Relaxed structures: GeO2

Films of GeO2 with (101) faces were cut to different thicknesses. Each has the bulk's composition, and bare surfaces. The in-plane lattice was held at the bulk's, and all atoms relaxed.

The (101) surface of GeO2 (P42/mnm), 4.8 Å film, relaxed in PBEsol (GPAW):
12
Lattice="4.4351 0 0 0 5.2954 0 0 0 16.9067" pbc="T T F"
O 1.284 0.729 6.339
O 0.934 3.376 6.339
Ge 1.481 2.113 7.442
Ge 0.736 4.76 7.442
O 3.216 2.24 8.041
O 3.437 4.887 8.041
O 0.998 0.961 8.865
O 1.219 3.608 8.865
Ge 3.699 1.088 9.465
Ge 2.954 3.735 9.465
O 3.502 2.472 10.568
O 3.151 5.119 10.568

The (101) surface of GeO2 (P42/mnm), 7.3 Å film, relaxed in PBEsol (GPAW):
18
Lattice="4.4351 0 0 0 5.2954 0 0 0 19.33" pbc="T T F"
O 1.486 2.227 6.308
O 0.732 4.874 6.308
Ge 1.811 0.74 7.214
Ge 0.407 3.388 7.214
O 3.638 2.24 7.929
O 3.014 4.887 7.929
O 1.179 0.872 8.935
O 1.039 3.519 8.935
Ge 0 2.134 9.665
Ge 2.218 4.781 9.665
O 3.396 0.748 10.395
O 3.256 3.396 10.395
O 0.797 2.027 11.401
O 1.421 4.675 11.401
Ge 4.028 0.879 12.116
Ge 2.624 3.527 12.116
O 2.949 2.04 13.022
O 3.703 4.688 13.022

The (101) surface of GeO2 (P42/mnm), 9.7 Å film, relaxed in PBEsol (GPAW):
24
Lattice="4.4351 0 0 0 5.2954 0 0 0 21.7533" pbc="T T F"
O 1.481 2.312 6.337
O 0.737 4.959 6.337
Ge 1.843 0.817 7.232
Ge 0.375 3.465 7.232
O 3.64 2.214 7.906
O 3.012 4.862 7.906
O 1.29 0.964 8.969
O 0.927 3.612 8.969
Ge 4.374 2.137 9.654
Ge 2.279 4.785 9.654
O 3.552 0.641 10.425
O 3.1 3.288 10.425
O 0.883 2.045 11.328
O 1.335 4.693 11.328
Ge 0.061 0.549 12.099
Ge 2.156 3.197 12.099
O 3.145 1.722 12.784
O 3.508 4.37 12.784
O 0.795 0.472 13.847
O 1.423 3.119 13.847
Ge 2.592 1.869 14.521
Ge 4.06 4.517 14.521
O 2.954 0.375 15.416
O 3.698 3.022 15.416
